Pb2Cd3HgSe2Te4 (Cm)

This crystal was modelled from PbCd2SeTe2 (Cm; itself made from CdTe by substitution) by replacing 25% of the Cd by Hg in an ordered pattern.

We optimised the atoms and lattice with plane-wave r2SCAN in VASP, keeping the symmetry. We then ran the hybrid PBE0 (VASP) on the result. For comparison we relaxed it with PBEsol (VASP).

Computing times, on virtual CPUs of a shared Intel Xeon server
Method | k-points | One run
r2SCAN (VASP) | 6×6×3 | 4.4 min on 6 CPUs
PBEsol (VASP) | 6×6×3 | 4.6 min on 2 CPUs
LAK (VASP) | 6×6×3 | 22 min on 2 CPUs
PBE0 (VASP) | 3×3×1 | 4.9 min on 4 CPUs
One run is the wall time to compute the 12-atom cell from scratch, at fixed geometry with those k-points, plus any analysis of its bands, orbitals and charges, which differs between methods.

The PBE0 k-mesh misses a band edge, which was reached by a step of 0.26 eV along the r2SCAN bands. Spin-orbit coupling is left out of the properties listed below, though the crystal holds Hg, Pb and Te.

data_Pb2Cd3HgSe2Te4
_symmetry_space_group_name_H-M 'Cm'
_symmetry_Int_Tables_number 8
_cell_length_a 16.502
_cell_length_b 4.563
_cell_length_c 11.165
_cell_angle_alpha 90
_cell_angle_beta 107.5
_cell_angle_gamma 90
loop_
_atom_site_label
_atom_site_fract_x
_atom_site_fract_y
_atom_site_fract_z
Se1 0.5246 0 0.4208
Se2 0.2001 0 0.7378
Hg1 0.9769 0 0.9641
Cd1 0.6377 0 0.2977
Cd2 0.3246 0 0.6334
Cd3 0.6884 0 0.8566
Te1 0.8077 0 0.4762
Te2 0.4954 0 0.8143
Te3 0.8407 0 0.064
Te4 0.1384 0 0.1504
Pb1 0.3448 0 0.2556
Pb2 0.0207 0 0.5791

At 0 K, the machine-learned potential PET-MAD-S 1.6 finds no imaginary vibration in a supercell of 48 atoms.

Property | r2SCAN | PBE0 | PBEsol
Band gap (eV) | 1.14 | 2.15 | 0.73
Formation energy (eV/atom) | −0.478 | n/a | −0.327
Volume per atom (Å³) | 33.41 | n/a | 32.03
Harmonic-mean electron mass (m_e) | 0.270 | n/a | 0.226
Harmonic-mean hole mass (m_e) | 0.55 | n/a | 0.47

In r2SCAN the gap is indirect; the valence edge is mainly Te p and Se p.